La4O (Pm-3m)

The starting structure is a calculated one from the Alexandria database (agm003298292).

Structure relaxed by PBEsol in our DFT code. Relaxed separately: the hybrid HSE06 (our DFT code).

Computing times, on virtual CPUs of a shared AMD EPYC server
Method | k-points | One run
PBEsol (our DFT code) | 7×7×7 | 12 s on 1 CPU
r2SCAN (our DFT code) | 7×7×7 | 12 s on 1 CPU
HSE06 (our DFT code) | 6×6×6 | 52 s on 2 CPUs
One run is the wall time to compute the 5-atom cell from scratch, at fixed geometry with those k-points, plus any analysis of its bands, orbitals and charges, which differs between methods.

PBEsol: This metal's shear constants change too much with the k-mesh or smearing to give. The plasma energy is the unscreened one, from the bands' slopes on the Fermi surface, which was sampled on a fine grid of its own, and not on the k-mesh. It is not the plasmon's energy, which is shifted by transitions between bands. Among metals that have been measured, Drude fits to optical data mostly come within 10% of such values for simple and noble metals. They are up to about 40% lower for transition metals and their compounds, and lower still for strongly correlated ones. The resistivity is only the part that phonons cause in a perfect, ordered crystal, by the Boltzmann equation with harmonic phonons and no thermal expansion. In tests, half of 74 compounds measured 1.1 to 2 times r2SCAN's value, or 1.2 to 2.1 times PBEsol's, in part from their defects. A quarter measured more, carbides often several times as much, and a few about a third less than was computed. Oxides are less sure: in IrO₂, both functionals give only about a quarter of a clean crystal's value. With a mean free path under about 3 nm a real metal's resistivity begins to saturate. That is left out, and may be why PBEsol puts titanium's and vanadium's about 25% high. HSE06 tends to make a metal's bands too wide and its moments too large, so a GGA is often nearer to measurement.

Property | Method and value
Formation energy (eV/atom) | PBEsol gives −1.170, HSE06 gives −1.125
Volume per atom (Å³) | PBEsol gives 26.52, HSE06 gives 28.26
Resistivity from phonons at 300 K (mean over directions), in μΩ cm | PBEsol gives 40.4
Drude plasma energy (mean over directions), in eV | PBEsol gives 5.02

It has no band gap in PBEsol, and the states at the Fermi level are mainly La d. It has none in HSE06 either. LDA in the program GPAW has no result, as it didn't converge within the allowed steps.

At 0 K, PBEsol finds no imaginary vibration in a supercell of 40 atoms, though the machine-learned potential MACE-MPA-0 finds a vibration that is very soft or unstable.

data_La4O
_symmetry_space_group_name_H-M 'Pm-3m'
_symmetry_Int_Tables_number 221
_cell_length_a 5.1
_cell_length_b 5.1
_cell_length_c 5.1
_cell_angle_alpha 90
_cell_angle_beta 90
_cell_angle_gamma 90
loop_
_atom_site_label
_atom_site_fract_x
_atom_site_fract_y
_atom_site_fract_z
O1 0.5 0.5 0.5
La1 0 0 0
La2 0 0.5 0.5